Computed properties of Ti3HfCAs3 (R3m)

This crystal was modelled from Ti3HfCN3 (R3m; itself made from Ti4CN3 by substitution) by replacing N by As.

Structure relaxed by PBE in the program VASP. Relaxed separately: the machine-learned potential PET-MAD-S 1.6.

Computing times, on virtual CPUs of a shared server
Method | k-points | One run
PBE (VASP) | 12×12×12 | 4.4 min on 4 CPUs
PET-MAD-S 1.6 | n/a | under 1 s on 1 CPU
One run is the wall time to compute the 8-atom cell from scratch, at fixed geometry with those k-points, plus any analysis of its bands, orbitals and charges, which differs between methods.

The density of states is a broadened average over interpolated bands, and can be 20% or more from the value at the Fermi level itself. The formation energy's elemental references include diamond-cubic C.

Property | Method and value
Formation energy (eV/atom) | PBE gives −0.750, PET-MAD-S 1.6 gives −0.908
Volume per atom (Å³) | PBE gives 16.10, PET-MAD-S 1.6 gives 15.81
Bulk modulus (GPa) | PET-MAD-S 1.6 gives 145
Density of states at E_F (states/eV per atom) | PBE gives 0.55

It has no band gap in PBE, and the states at the Fermi level are mainly Ti d.

At 0 K, PET-MAD-S 1.6 finds no imaginary vibration in a supercell of 32 atoms.

The crystal is trigonal (R3m). Its primitive cell in extended XYZ format, in Å:
8
Lattice="1.745 3.0224 0 -1.745 3.0224 0 0 -2.0149 12.2143" pbc="T T T"
C 0 2.015 6.141
As 0 0 8.94
As 0 4.03 12.088
As 0 4.03 3.362
Ti 0 2.015 10.549
Ti 0 0 5.085
Ti 0 4.03 7.198
Hf 0 2.015 1.602